Computed properties of Ge5Si (P31m)

The starting structure is that of Ge (P6_3/mmc), with 1/6 of the Ge replaced by Si in one ordered arrangement.

Method
Our DFT code relaxed the cell in r2SCAN, with our DFT code's soft PAW datasets, plane waves to 500 eV, Gaussian smearing of 0.02 eV. A copy was also relaxed with PBEsol (our DFT code) and the machine-learned potential PET-OMAD-S.

Computing times, on virtual CPUs of a shared AMD EPYC server
Method | k-points | One run
r2SCAN (our DFT code) | 4×4×4 | 42 s on 1 CPU
r2SCAN (VASP) | 4×4×4 | not given
PBEsol (our DFT code) | 4×4×4 | 26 s on 1 CPU
SCAN (VASP) | 4×4×4 | not given
MS1 (VASP) | 4×4×4 | not given
HSE06 (our DFT code) | 2×2×2 | 49 s on 1 CPU
HSE06 (VASP) | 2×2×2 | not given
PET-OMAD-S | n/a | under 1 s on 1 CPU
One run is the wall time to compute the 12-atom cell from scratch, at fixed geometry with those k-points, plus any analysis of its bands, orbitals and charges, which differs between methods. Semilocal runs correct the energies, forces and stresses of HSE06 (our DFT code) and HSE06 (VASP) for a coarse k-mesh, and a single run's time leaves them out.

The hardness isn't simulated, but is estimated as 0.151 times the shear modulus, by Teter's empirical rule. In tests on known covalent crystals, that was typically within 20% of the measured hardness, and at times 50% off. It leaves out the hardening of real samples by alloying, dopants and other defects.

Structure
The crystal is trigonal, P31m (No. 157), with a = 6.865 Å, c = 6.549 Å. Its sites are Si 2b (1/3, 2/3, 0.937); Ge 3c (0, 0.3350, 0.437), 2b (1/3, 2/3, 0.569), 3c (0, 0.3390, 0.060), 1a (0, 0, 0.937), 1a (0, 0, 0.561). Si has 4 Ge at 2.41 to 2.42 Å.

Stability
At 0 K, PBEsol finds no imaginary vibration at the zone centre. In r2SCAN it is unstable against its elements.

Properties
Property | Method and value
Formation energy (eV/atom) | r2SCAN gives 0.023, PBEsol gives 0.022, PET-OMAD-S gives 0.011
Bulk modulus (GPa) | PBEsol gives 72, PET-OMAD-S gives 70
Vickers hardness estimate (GPa) | PBEsol gives 7.4, PET-OMAD-S gives 6.6
Shear modulus (GPa) | PBEsol gives 49, PET-OMAD-S gives 44

TM in the program VASP has no result, as its relaxation didn't settle in 14 steps.